Magnetic moments of Ni22InB6 (F-43m)

The starting structure is Materials Project mp-1224500.

VASP relaxed the atoms and the lattice in PBE, with PBE PAW potentials (B, Ni_pv, In_d), a 520 eV cutoff, Gaussian smearing of 0.1 eV and 5×5×5 k-points along the computed cell's own vectors. The spins are collinear and spin–orbit coupling is left out, so no moment has an orbital part. An atom's moment is the part within a sphere round it, so the atoms' moments needn't add up to the cell's.

Computing times, on virtual CPUs of a shared Intel Xeon server
Method | k-points | Work | Runs | Total CPU time
PBE (VASP) | 5×5×5 | 1 cell of 29 atoms, relaxed | 2 | 2.6 h
A total includes any relaxation, mostly from another method's geometry, and further runs for band edges, spin states, other properties or references, whose cells and meshes can differ.

The PBE formation energy is against the pure elements, each relaxed by the same method, and has no fitted corrections. In a test on known compounds, such values lay typically 0.05 eV per atom from measured enthalpies, and over 0.18 in one case of ten. It doesn't show whether the crystal is stable against other compounds.

The crystal is cubic (F-43m). Its 29-atom cell in POSCAR format:
Ni22InB6
1.0
0 5.2446 5.2446
5.2446 0 5.2446
5.2446 5.2446 0
B Ni In
6 22 1
Direct
0.728 0.272 0.728
0.728 0.272 0.272
0.272 0.272 0.728
0.272 0.728 0.272
0.728 0.728 0.272
0.272 0.728 0.728
0.6609 0.3361 0.0015
0.0015 0.3361 0.0015
0.0015 0.3361 0.6609
0.0015 0.0015 0.3361
0.6609 0.0015 0.3361
0.0015 0.6609 0.3361
0.0015 0.0015 0.6609
0.0015 0.6609 0.0015
0.6609 0.0015 0.0015
0.3361 0.6609 0.0015
0.3361 0.0015 0.6609
0.3361 0.0015 0.0015
0 0 0
0.3789 0.3789 0.3789
0.3789 0.3789 0.8633
0.8633 0.3789 0.3789
0.3789 0.8633 0.3789
0.6108 0.6108 0.6108
0.6108 0.6108 0.1677
0.1677 0.6108 0.6108
0.6108 0.1677 0.6108
0.25 0.25 0.25
0.75 0.75 0.75

Spin moments in μB, in the same order of atoms:
PBE: 0.00 0.00 0.00 0.00 0.00 0.00 −0.01 −0.01 −0.01 −0.01 −0.01 −0.01 −0.01 −0.01 −0.01 −0.01 −0.01 −0.01 −0.04 0.06 0.06 0.06 0.06 0.00 0.00 0.00 0.00 0.33 0.00

Property | Method and value
Net spin moment of the 29-atom cell | PBE gives 0.43 μB
Formation energy | PBE gives −0.228 eV/atom
Volume | PBE gives 9.95 Å³ per atom

In PBE the state given has parallel spins, and no gap or one of under 0.1 eV. Its spins started with sizes of 1.5 μB on Ni. The crystal was relaxed from a start with parallel spins. No other order was tried, so the true one is left open. The relaxation kept the symmetry of the atoms and their starting spins. Any distortions of under 0.02 Å were then averaged out.